Relaxed structures: BaYb2NiO5

The outermost plane of Ni on both faces of a (100) film of BaYb2NiO5 was replaced by Mn, Co or Pt. The film has 36 atoms in its cell. They relaxed, at the in-plane lattice that an earlier step gave it.

A (100) film of BaYb2NiO5, about 7 Å thick, spin-polarized, relaxed in PBEsol:
36
Lattice="11.0833 0 0 0 5.6162 0 0 0 18.5187" pbc="T T F"
O 5.542 0 6.146
Yb 3.066 0 6.594
Yb 8.017 0 6.594
Ni 0 2.808 6.577
O 1.471 1.516 6.674
O 9.612 1.516 6.674
Ba 5.542 2.808 6.703
O 1.471 4.1 6.674
O 9.612 4.1 6.674
Ni 5.542 0 8.104
Ba 0 0 8.215
O 3.915 1.334 8.195
O 7.168 1.334 8.195
O 3.915 4.282 8.195
O 7.168 4.282 8.195
Yb 2.218 2.808 8.35
Yb 8.865 2.808 8.35
O 0 2.808 8.58
O 5.542 0 9.938
Yb 3.323 0 10.168
Yb 7.76 0 10.168
O 1.627 1.474 10.324
O 9.457 1.474 10.324
Ba 5.542 2.808 10.303
O 1.627 4.142 10.324
O 9.457 4.142 10.324
Ni 0 2.808 10.414
Ba 0 0 11.816
O 4.071 1.292 11.845
O 7.012 1.292 11.845
O 4.071 4.324 11.845
O 7.012 4.324 11.845
Ni 5.542 0 11.942
Yb 2.476 2.808 11.924
Yb 8.607 2.808 11.924
O 0 2.808 12.373

A (100) film of BaYb2NiO5, about 7 Å thick, with Mn for the outermost Ni, spin-polarized, relaxed in PBEsol:
36
Lattice="11.0833 0 0 0 5.6162 0 0 0 19.1218" pbc="T T F"
O 5.542 0 6.458
Yb 3.083 0 6.896
Yb 8 0 6.896
Mn 0 2.808 6.927
O 1.444 1.514 6.972
O 9.639 1.514 6.972
Ba 5.542 2.808 7.004
O 1.444 4.103 6.972
O 9.639 4.103 6.972
Ni 5.542 0 8.427
O 3.924 1.336 8.512
O 7.159 1.336 8.512
O 3.924 4.28 8.512
O 7.159 4.28 8.512
Ba 0 0 8.556
Yb 2.26 2.808 8.685
Yb 8.823 2.808 8.685
O 0 2.808 8.803
O 5.542 0 10.319
Yb 3.281 0 10.437
Yb 7.802 0 10.437
O 1.617 1.472 10.61
O 9.466 1.472 10.61
Ba 5.542 2.808 10.565
O 1.617 4.144 10.61
O 9.466 4.144 10.61
Ni 0 2.808 10.695
Ba 0 0 12.118
Mn 5.542 0 12.195
O 4.097 1.294 12.15
O 6.986 1.294 12.15
Yb 2.459 2.808 12.226
Yb 8.625 2.808 12.226
O 4.097 4.322 12.15
O 6.986 4.322 12.15
O 0 2.808 12.663

A (100) film of BaYb2NiO5, about 7 Å thick, with Co for the outermost Ni, spin-polarized, relaxed in PBEsol:
36
Lattice="11.0833 0 0 0 5.6162 0 0 0 19.1218" pbc="T T F"
O 5.542 0 6.473
Yb 3.046 0 6.897
Yb 8.037 0 6.897
O 1.447 1.516 6.982
O 9.636 1.516 6.982
Co 0 2.808 6.951
Ba 5.542 2.808 7.005
O 1.447 4.1 6.982
O 9.636 4.1 6.982
Ni 5.542 0 8.401
Ba 0 0 8.548
O 3.918 1.334 8.495
O 7.166 1.334 8.495
O 3.918 4.282 8.495
O 7.166 4.282 8.495
Yb 2.231 2.808 8.668
Yb 8.852 2.808 8.668
O 0 2.808 8.869
O 5.542 0 10.253
Yb 3.311 0 10.454
Yb 7.773 0 10.454
O 1.624 1.474 10.627
O 9.459 1.474 10.627
Ba 5.542 2.808 10.574
O 1.624 4.143 10.627
O 9.459 4.143 10.627
Ni 0 2.808 10.72
Ba 0 0 12.117
O 4.095 1.292 12.14
O 6.989 1.292 12.14
O 4.095 4.324 12.14
O 6.989 4.324 12.14
Co 5.542 0 12.171
Yb 2.495 2.808 12.224
Yb 8.588 2.808 12.224
O 0 2.808 12.649

A (100) film of BaYb2NiO5, about 7 Å thick, with Pt for the outermost Ni, spin-polarized, relaxed in PBEsol:
36
Lattice="11.0833 0 0 0 5.6162 0 0 0 19.1218" pbc="T T F"
O 5.542 0 6.428
Pt 0 2.808 6.657
Yb 3.149 0 6.863
Yb 7.934 0 6.863
O 1.56 1.495 6.868
O 9.524 1.495 6.868
O 1.56 4.122 6.868
O 9.524 4.122 6.868
Ba 5.542 2.808 7.021
Ba 0 0 8.414
Ni 5.542 0 8.4
O 3.918 1.336 8.512
O 7.165 1.336 8.512
O 3.918 4.28 8.512
O 7.165 4.28 8.512
Yb 2.223 2.808 8.635
Yb 8.861 2.808 8.635
O 0 2.808 8.928
O 5.542 0 10.194
Yb 3.319 0 10.486
Yb 7.764 0 10.486
O 1.624 1.472 10.61
O 9.46 1.472 10.61
O 1.624 4.144 10.61
O 9.46 4.144 10.61
Ni 0 2.808 10.721
Ba 5.542 2.808 10.708
Ba 0 0 12.101
O 3.982 1.313 12.254
O 7.101 1.313 12.254
Yb 2.393 2.808 12.259
Yb 8.691 2.808 12.259
O 3.982 4.303 12.254
O 7.101 4.303 12.254
Pt 5.542 0 12.465
O 0 2.808 12.694
